Relaxed structures: ThSiO4

Films of ThSiO4 were cut with (100) or (110) faces. Each has the bulk's composition, and bare surfaces. The in-plane lattice was held at the bulk's, and all atoms relaxed.

The (100) surface of ThSiO4 (I41/amd), 10.7 Å film, relaxed in r2SCAN:
36
Lattice="7.1511 0 0 0 6.3278 0 0 0 22.657" pbc="T T F"
O 3.576 2.035 6.582
O 0 2.711 6.582
O 1.243 0.473 7.665
O 5.909 0.473 7.665
Si 0 1.553 7.698
Si 3.576 3.193 7.698
O 2.333 4.272 7.665
O 4.818 4.272 7.665
Th 3.576 0.129 7.785
Th 0 4.616 7.785
O 3.576 2.219 9.053
O 0 2.527 9.053
O 0 5.238 10.061
O 3.576 5.836 10.061
O 1.265 1.003 11.328
O 5.886 1.003 11.328
Th 3.576 1.633 11.328
Th 0 3.113 11.328
O 2.311 3.743 11.328
O 4.84 3.743 11.328
Si 3.576 4.787 11.328
Si 0 6.287 11.328
O 0 5.238 12.596
O 3.576 5.836 12.596
O 3.576 2.219 13.604
O 0 2.527 13.604
Th 3.576 0.129 14.872
Th 0 4.616 14.872
O 1.243 0.473 14.992
O 5.909 0.473 14.992
Si 0 1.553 14.959
Si 3.576 3.193 14.959
O 2.333 4.272 14.992
O 4.818 4.272 14.992
O 3.576 2.035 16.075
O 0 2.711 16.075

The (100) surface of ThSiO4 (I41/amd), 10.7 Å film, relaxed in PBEsol:
36
Lattice="7.1298 0 0 0 6.3015 0 0 0 22.657" pbc="T T F"
O 3.565 2.01 6.585
O 0 2.716 6.585
O 1.245 0.461 7.672
O 5.885 0.461 7.672
Si 0 1.551 7.702
Si 3.565 3.175 7.702
O 2.32 4.265 7.672
O 4.809 4.265 7.672
Th 3.565 0.123 7.799
Th 0 4.603 7.799
O 3.565 2.197 9.065
O 0 2.529 9.065
O 0 5.206 10.059
O 3.565 5.821 10.059
O 1.269 1.01 11.328
O 5.861 1.01 11.328
Th 3.565 1.626 11.328
Th 0 3.1 11.328
O 2.296 3.716 11.328
O 4.834 3.716 11.328
Si 3.565 4.765 11.328
Si 0 6.263 11.328
O 0 5.206 12.598
O 3.565 5.821 12.598
O 3.565 2.197 13.592
O 0 2.529 13.592
Th 3.565 0.123 14.858
Th 0 4.603 14.858
O 1.245 0.461 14.985
O 5.885 0.461 14.985
Si 0 1.551 14.955
Si 3.565 3.175 14.955
O 2.32 4.265 14.985
O 4.809 4.265 14.985
O 3.565 2.01 16.072
O 0 2.716 16.072

The (100) surface of ThSiO4 (I41/amd), 10.7 Å film, relaxed in r2SCAN+D4:
36
Lattice="7.1341 0 0 0 6.321 0 0 0 22.657" pbc="T T F"
O 3.567 2.034 6.587
O 0 2.707 6.587
O 1.241 0.473 7.674
O 5.893 0.473 7.674
Si 0 1.553 7.705
Si 3.567 3.188 7.705
O 2.326 4.267 7.674
O 4.808 4.267 7.674
Th 3.567 0.128 7.79
Th 0 4.613 7.79
O 3.567 2.216 9.058
O 0 2.525 9.058
O 0 5.233 10.062
O 3.567 5.829 10.062
O 1.264 1.001 11.328
O 5.87 1.001 11.328
Th 3.567 1.63 11.328
Th 0 3.111 11.328
O 2.303 3.74 11.328
O 4.831 3.74 11.328
Si 3.567 4.781 11.328
Si 0 6.28 11.328
O 0 5.233 12.595
O 3.567 5.829 12.595
O 3.567 2.216 13.599
O 0 2.525 13.599
Th 3.567 0.128 14.867
Th 0 4.613 14.867
O 1.241 0.473 14.983
O 5.893 0.473 14.983
Si 0 1.553 14.952
Si 3.567 3.188 14.952
O 2.326 4.267 14.983
O 4.808 4.267 14.983
O 3.567 2.034 16.07
O 0 2.707 16.07

The (110) surface of ThSiO4 (I41/amd), 10.1 Å film, relaxed in r2SCAN+D4:
24
Lattice="5.9528 0.0067 0 -2.6029 5.3536 0 0 0 22.3493" pbc="T T F"
O 0.442 2.012 6.486
O 2.908 3.348 6.486
Si 1.675 2.68 7.31
Th 0 0 7.439
O 2.006 1.324 8.241
O 1.344 4.037 8.241
O 4.893 1.316 9.035
O -1.543 4.045 9.035
Th 2.976 0.003 9.912
Si -1.301 2.677 9.912
O 3.353 2.26 10.803
O -0.003 3.1 10.803
O 1.299 0.423 11.546
O 2.051 4.937 11.546
Si 0 0 12.438
Th 1.675 2.68 12.437
O -0.242 1.368 13.314
O 3.592 3.992 13.314
O 2.646 1.36 14.108
O 0.704 4 14.108
Th -1.301 2.677 14.91
Si 2.976 0.003 15.039
O 4.209 0.672 15.864
O -0.859 4.689 15.864
